Relaxed structures: Zr2MoRu3Si3

A uniaxial stress strained Zr2MoRu3Si3 along [100]. Positive strain is tensile. Indices refer to the conventional cell of the ordered crystal (Amm2). The atoms and the rest of the lattice relaxed, so that the only stress is the imposed one.

Zr2MoRu3Si3 (Amm2), unstable to distortion according to a learned potential, relaxed in r2SCAN (VASP):
{"group": "Amm2", "cell": {"a": 3.721, "b": 10.979, "c": 6.697}, "sites": [["Mo", "2b", 0.5, 0, 0.5803], ["Ru", "2a", 0, 0, 0.2361], ["Ru", "4d", 0, 0.1268, 0.8796], ["Si", "2b", 0.5, 0, 0.9643], ["Si", "4d", 0, 0.1576, 0.5121], ["Zr", "4e", 0.5, 0.2019, 0.218]]}

Zr2MoRu3Si3 (Amm2), -2% uniaxial strain along [100], relaxed in r2SCAN (VASP):
{"group": "Amm2", "cell": {"a": 3.646, "b": 11.07, "c": 6.744}, "sites": [["Mo", "2b", 0.5, 0, 0.5821], ["Ru", "2a", 0, 0, 0.2357], ["Ru", "4d", 0, 0.1273, 0.8799], ["Si", "2b", 0.5, 0, 0.9665], ["Si", "4d", 0, 0.157, 0.5119], ["Zr", "4e", 0.5, 0.2011, 0.2161]]}

Zr2MoRu3Si3 (Amm2), -2% uniaxial strain along [100], relaxed in PBEsol (VASP):
{"group": "Amm2", "cell": {"a": 3.627, "b": 11.031, "c": 6.696}, "sites": [["Mo", "2b", 0.5, 0, 0.582], ["Ru", "2a", 0, 0, 0.2361], ["Ru", "4d", 0, 0.127, 0.8798], ["Si", "2b", 0.5, 0, 0.9689], ["Si", "4d", 0, 0.1574, 0.5112], ["Zr", "4e", 0.5, 0.2016, 0.2155]]}

Zr2MoRu3Si3 (Amm2), -1% uniaxial strain along [100], relaxed in r2SCAN (VASP):
{"group": "Amm2", "cell": {"a": 3.684, "b": 11.025, "c": 6.72}, "sites": [["Mo", "2b", 0.5, 0, 0.5813], ["Ru", "2a", 0, 0, 0.2359], ["Ru", "4d", 0, 0.127, 0.8798], ["Si", "2b", 0.5, 0, 0.9654], ["Si", "4d", 0, 0.1573, 0.512], ["Zr", "4e", 0.5, 0.2015, 0.217]]}

Zr2MoRu3Si3 (Amm2), -1% uniaxial strain along [100], relaxed in PBEsol (VASP):
{"group": "Amm2", "cell": {"a": 3.664, "b": 10.986, "c": 6.672}, "sites": [["Mo", "2b", 0.5, 0, 0.5811], ["Ru", "2a", 0, 0, 0.2363], ["Ru", "4d", 0, 0.1267, 0.8798], ["Si", "2b", 0.5, 0, 0.9678], ["Si", "4d", 0, 0.1577, 0.5113], ["Zr", "4e", 0.5, 0.202, 0.2163]]}

Zr2MoRu3Si3 (Amm2), +1% uniaxial strain along [100], relaxed in r2SCAN (VASP):
{"group": "Amm2", "cell": {"a": 3.758, "b": 10.934, "c": 6.676}, "sites": [["Mo", "2b", 0.5, 0, 0.5793], ["Ru", "2a", 0, 0, 0.2362], ["Ru", "4d", 0, 0.1267, 0.8794], ["Si", "2b", 0.5, 0, 0.9633], ["Si", "4d", 0, 0.1578, 0.5122], ["Zr", "4e", 0.5, 0.2023, 0.219]]}

Zr2MoRu3Si3 (Amm2), +1% uniaxial strain along [100], relaxed in PBEsol (VASP):
{"group": "Amm2", "cell": {"a": 3.738, "b": 10.897, "c": 6.626}, "sites": [["Mo", "2b", 0.5, 0, 0.579], ["Ru", "2a", 0, 0, 0.2366], ["Ru", "4d", 0, 0.1263, 0.8796], ["Si", "2b", 0.5, 0, 0.9659], ["Si", "4d", 0, 0.1581, 0.5114], ["Zr", "4e", 0.5, 0.2028, 0.2183]]}

Zr2MoRu3Si3 (Amm2), +2% uniaxial strain along [100], relaxed in r2SCAN (VASP):
{"group": "Amm2", "cell": {"a": 3.795, "b": 10.887, "c": 6.655}, "sites": [["Mo", "2b", 0.5, 0, 0.5783], ["Ru", "2a", 0, 0, 0.2364], ["Ru", "4d", 0, 0.1266, 0.8791], ["Si", "2b", 0.5, 0, 0.9623], ["Si", "4d", 0, 0.158, 0.5122], ["Zr", "4e", 0.5, 0.2027, 0.2201]]}

Zr2MoRu3Si3 (Amm2), +2% uniaxial strain along [100], relaxed in PBEsol (VASP):
{"group": "Amm2", "cell": {"a": 3.775, "b": 10.852, "c": 6.604}, "sites": [["Mo", "2b", 0.5, 0, 0.578], ["Ru", "2a", 0, 0, 0.2367], ["Ru", "4d", 0, 0.1262, 0.8794], ["Si", "2b", 0.5, 0, 0.9649], ["Si", "4d", 0, 0.1582, 0.5115], ["Zr", "4e", 0.5, 0.2033, 0.2193]]}

Zr2MoRu3Si3 (Amm2), +2% uniaxial strain along [100], other dimensions held, relaxed in r2SCAN (VASP):
{"group": "Amm2", "cell": {"a": 3.795, "b": 10.98, "c": 6.697}, "sites": [["Mo", "2b", 0.5, 0, 0.5786], ["Ru", "2a", 0, 0, 0.2364], ["Ru", "4d", 0, 0.1265, 0.8795], ["Si", "2b", 0.5, 0, 0.9623], ["Si", "4d", 0, 0.1579, 0.5124], ["Zr", "4e", 0.5, 0.2023, 0.2195]]}

Zr2MoRu3Si3 (Amm2), +2% uniaxial strain along [100], other dimensions held, relaxed in PBEsol (VASP):
{"group": "Amm2", "cell": {"a": 3.775, "b": 10.941, "c": 6.648}, "sites": [["Mo", "2b", 0.5, 0, 0.5784], ["Ru", "2a", 0, 0, 0.2366], ["Ru", "4d", 0, 0.1261, 0.8797], ["Si", "2b", 0.5, 0, 0.9649], ["Si", "4d", 0, 0.1581, 0.5116], ["Zr", "4e", 0.5, 0.2029, 0.2187]]}
